Relaxed structures: Zr2TaTe6

Shear strain was applied to Zr2TaTe6 between [100] and [010]. The strain is the decrease of the right angle between them, in hundredths of a radian. Indices refer to the conventional cell of the ordered crystal (C2/m). On the hexagonal axes of the simpler crystal in which Zr and Ta aren't told apart, [010] is of the type <11-20>. Only the atoms relaxed in the strained cells.

Zr2TaTe6 (C2/m), relaxed in r2SCAN+D3(BJ) (VASP):
{"group": "C2/m", "cell": {"a": 15.135, "b": 3.869, "c": 9.534, "beta": 108.82}, "sites": [["Ta", "2a", 0, 0, 0], ["Te", "4i", 0.0197, 0, 0.3038], ["Te", "4i", 0.1385, 0.5, 0.0178], ["Te", "4i", 0.1884, 0.5, 0.6451], ["Zr", "4i", 0.1657, 0.5, 0.3317]]}

Zr2TaTe6 (C2/m), +1.5% shear strain between [100] and [010], relaxed in r2SCAN+D3(BJ) (VASP):
{"group": "P-1", "cell": {"a": 3.869, "b": 7.783, "c": 9.539, "alpha": 108.23, "beta": 90.28, "gamma": 103.53}, "sites": [["Ta", "1a", 0, 0, 0], ["Te", "2i", 0.0258, 0.0394, 0.3036], ["Te", "2i", 0.305, 0.6231, 0.355], ["Te", "2i", 0.3683, 0.7229, 0.982], ["Zr", "2i", 0.3342, 0.6686, 0.6684]]}

Zr2TaTe6 (C2/m), +1.5% shear strain between [100] and [010], relaxed in rev-vdW-DF2 (VASP):
{"group": "P-1", "cell": {"a": 3.833, "b": 7.73, "c": 9.455, "alpha": 108.36, "beta": 90.28, "gamma": 103.49}, "sites": [["Ta", "1a", 0, 0, 0], ["Te", "2i", 0.0237, 0.0353, 0.3068], ["Te", "2i", 0.3068, 0.6267, 0.3524], ["Te", "2i", 0.3659, 0.7179, 0.9839], ["Zr", "2i", 0.3348, 0.6693, 0.6685]]}

Zr2TaTe6 (C2/m), +3% shear strain between [100] and [010], relaxed in r2SCAN+D3(BJ) (VASP):
{"group": "P-1", "cell": {"a": 3.869, "b": 7.755, "c": 9.539, "alpha": 108.23, "beta": 90.56, "gamma": 102.72}, "sites": [["Ta", "1a", 0, 0, 0], ["Te", "2i", 0.0319, 0.0395, 0.3036], ["Te", "2i", 0.2982, 0.6231, 0.355], ["Te", "2i", 0.3754, 0.7229, 0.9821], ["Zr", "2i", 0.3342, 0.6686, 0.6684]]}

Zr2TaTe6 (C2/m), +3% shear strain between [100] and [010], relaxed in rev-vdW-DF2 (VASP):
{"group": "P-1", "cell": {"a": 3.833, "b": 7.702, "c": 9.455, "alpha": 108.36, "beta": 90.56, "gamma": 102.68}, "sites": [["Ta", "1a", 0, 0, 0], ["Te", "2i", 0.0298, 0.0354, 0.3068], ["Te", "2i", 0.3001, 0.6266, 0.3524], ["Te", "2i", 0.3729, 0.7179, 0.9839], ["Zr", "2i", 0.335, 0.6694, 0.6685]]}

Zr2TaTe6 (C2/m), +4.5% shear strain between [100] and [010], relaxed in r2SCAN+D3(BJ) (VASP):
{"group": "P-1", "cell": {"a": 3.87, "b": 7.728, "c": 9.539, "alpha": 108.22, "beta": 90.83, "gamma": 101.91}, "sites": [["Ta", "1a", 0, 0, 0], ["Te", "2i", 0.0381, 0.0396, 0.3036], ["Te", "2i", 0.2915, 0.623, 0.355], ["Te", "2i", 0.3824, 0.723, 0.9821], ["Zr", "2i", 0.3341, 0.6686, 0.6684]]}

Zr2TaTe6 (C2/m), +4.5% shear strain between [100] and [010], relaxed in rev-vdW-DF2 (VASP):
{"group": "P-1", "cell": {"a": 3.833, "b": 7.675, "c": 9.455, "alpha": 108.36, "beta": 90.84, "gamma": 101.87}, "sites": [["Ta", "1a", 0, 0, 0], ["Te", "2i", 0.036, 0.0355, 0.3067], ["Te", "2i", 0.2934, 0.6265, 0.3524], ["Te", "2i", 0.38, 0.718, 0.9839], ["Zr", "2i", 0.3352, 0.6694, 0.6686]]}
